Relaxed structures: SbP2

In SbP2, every Sb atom was replaced by As, Sn or Bi. Each began in the structure of SbP2, and the atoms and the lattice relaxed within its symmetry.

AsP2 (P21/m), unstable to distortion according to a learned potential, relaxed in PBE+D3(BJ) (VASP):
{"group": "P2_1/m", "cell": {"a": 3.951, "b": 3.471, "c": 7.843, "beta": 103.55}, "sites": [["As", "2e", 0.4214, 0.25, 0.1928], ["P", "2e", 0.1457, 0.75, 0.4586], ["P", "2e", 0.191, 0.25, 0.8388]]}

BiP2 (P21/m), unstable to distortion according to a learned potential, relaxed in PBE+D3(BJ) (VASP):
{"group": "P2_1/m", "cell": {"a": 4.23, "b": 4.385, "c": 7.151, "beta": 103.93}, "sites": [["Bi", "2e", 0.07, 0.75, 0.815], ["P", "2e", 0.3953, 0.75, 0.4572], ["P", "2e", 0.4759, 0.25, 0.8179]]}

AsP2 (P21/m), held on the lattice of SbP2, relaxed in PBE+D3(BJ) (VASP):
{"group": "P2_1/m", "cell": {"a": 4.127, "b": 3.761, "c": 7.805, "beta": 103.11}, "sites": [["As", "2e", 0.442, 0.25, 0.2174], ["P", "2e", 0.1258, 0.75, 0.456], ["P", "2e", 0.2208, 0.25, 0.8313]]}
